Orthorhombic ScGa2N3 from first principles

ScGa2N3 was modelled from InGa2N3 (Imm2; itself made from GaN by substitution) by replacing In by Sc.

The DFT code relaxed the cell in PBEsol, with the DFT code's soft PAW datasets, plane waves to 420 eV, Gaussian smearing of 0.02 eV. That geometry also served for the hybrid HSE06. A copy was also relaxed with the machine-learned potential MACE-MPA-0+D3(BJ) and r2SCAN.

Computing times, on virtual CPUs of a shared Intel Xeon (Granite Rapids) server
Method | k-points | One run
PBEsol | 8×8×8 | 47 s on 1 CPU
r2SCAN | 8×8×8 | 56 s on 1 CPU
HSE06 | 5×5×5 | 2 min on 2 CPUs
MACE-MPA-0+D3(BJ) | n/a | under 1 s on 1 CPU
One run is the wall time to compute the 6-atom cell from scratch, at fixed geometry with those k-points, plus any analysis of its bands, orbitals and charges, which differs between methods.

{"space_group": "Imm2 (No. 44)", "abc_angstrom": [3.258, 9.832, 4.603], "angles": [90, 90, 90], "sites": [["N", "4d", 0, 0.1744, 0.7392], ["N", "2b", 0.5, 0, 0.273], ["Ga", "4d", 0, 0.3312, 0.9991], ["Sc", "2a", 0, 0, 0.0004]]}

Sc has 4 N at 2.06 to 2.09 Å; Ga has 4 N at 1.95 to 1.97 Å.

Property | PBEsol | HSE06 | MACE-MPA-0+D3(BJ) | r2SCAN
Band gap (eV) | 2.40 | 3.68 | n/a | 2.85
Formation energy (eV/atom) | −0.898 | n/a | −0.939 | −0.992
Volume per atom (Å³) | 12.29 | n/a | 12.27 | 12.35
Mean static permittivity | 11.7 | n/a | n/a | 11.1
Bulk modulus (GPa) | 170 | n/a | 158 | 175
Harmonic-mean electron mass (m_e) | 0.299 | n/a | n/a | 0.308
Mean electronic permittivity | 6.42 | n/a | n/a | 5.88

In PBEsol the gap is indirect; the valence edge is mainly N p; the conduction edge is mainly N s, Ga s and Sc s.

At 0 K, PBEsol finds no imaginary vibration at the zone centre.